Relaxed structures: Sn4GeSi3

A uniaxial stress strained Sn4GeSi3 along [010]. Positive strain is tensile. Indices refer to the conventional cell of the ordered crystal (Pm). The atoms and the rest of the lattice relaxed, so that the only stress is the imposed one.

Sn4GeSi3 (Pm), -1% uniaxial strain along [010], relaxed in PBE (VASP):
{"group": "Pm", "cell": {"a": 7.488, "b": 4.246, "c": 7.54, "beta": 109.63}, "sites": [["Ge", "1b", 0.25, 0.5, 0.2526], ["Si", "1a", 0.2289, 0, 0.7438], ["Si", "1a", 0.883, 0, 0.643], ["Si", "1b", 0.7627, 0.5, 0.7382], ["Sn", "1a", 0.3623, 0, 0.1135], ["Sn", "1a", 0.7569, 0, 0.2728], ["Sn", "1b", 0.3749, 0.5, 0.6288], ["Sn", "1b", 0.8813, 0.5, 0.1075]]}

Sn4GeSi3 (Pm), -2% uniaxial strain along [010], relaxed in PBE (VASP):
{"group": "Pm", "cell": {"a": 7.515, "b": 4.203, "c": 7.562, "beta": 109.79}, "sites": [["Ge", "1b", 0.2495, 0.5, 0.2532], ["Si", "1a", 0.2283, 0, 0.7441], ["Si", "1a", 0.8835, 0, 0.6429], ["Si", "1b", 0.7623, 0.5, 0.7381], ["Sn", "1a", 0.3627, 0, 0.1129], ["Sn", "1a", 0.7562, 0, 0.2732], ["Sn", "1b", 0.3753, 0.5, 0.6287], ["Sn", "1b", 0.8822, 0.5, 0.1067]]}

Sn4GeSi3 (Pm), -3% uniaxial strain along [010], relaxed in PBE (VASP):
{"group": "Pm", "cell": {"a": 7.543, "b": 4.16, "c": 7.586, "beta": 109.96}, "sites": [["Ge", "1b", 0.2491, 0.5, 0.2541], ["Si", "1a", 0.2279, 0, 0.7444], ["Si", "1a", 0.8841, 0, 0.6428], ["Si", "1b", 0.7621, 0.5, 0.738], ["Sn", "1a", 0.3629, 0, 0.1123], ["Sn", "1a", 0.7553, 0, 0.2737], ["Sn", "1b", 0.3757, 0.5, 0.6288], ["Sn", "1b", 0.883, 0.5, 0.1059]]}

Sn4GeSi3 (Pm), -3% uniaxial strain along [010], other dimensions held, relaxed in PBE (VASP):
{"group": "Pm", "cell": {"a": 7.46, "b": 4.16, "c": 7.52, "beta": 109.45}, "sites": [["Ge", "1b", 0.249, 0.5, 0.2537], ["Si", "1a", 0.2284, 0, 0.7442], ["Si", "1a", 0.8839, 0, 0.6433], ["Si", "1b", 0.7619, 0.5, 0.738], ["Sn", "1a", 0.363, 0, 0.1121], ["Sn", "1a", 0.7559, 0, 0.2746], ["Sn", "1b", 0.3759, 0.5, 0.6283], ["Sn", "1b", 0.8819, 0.5, 0.1058]]}
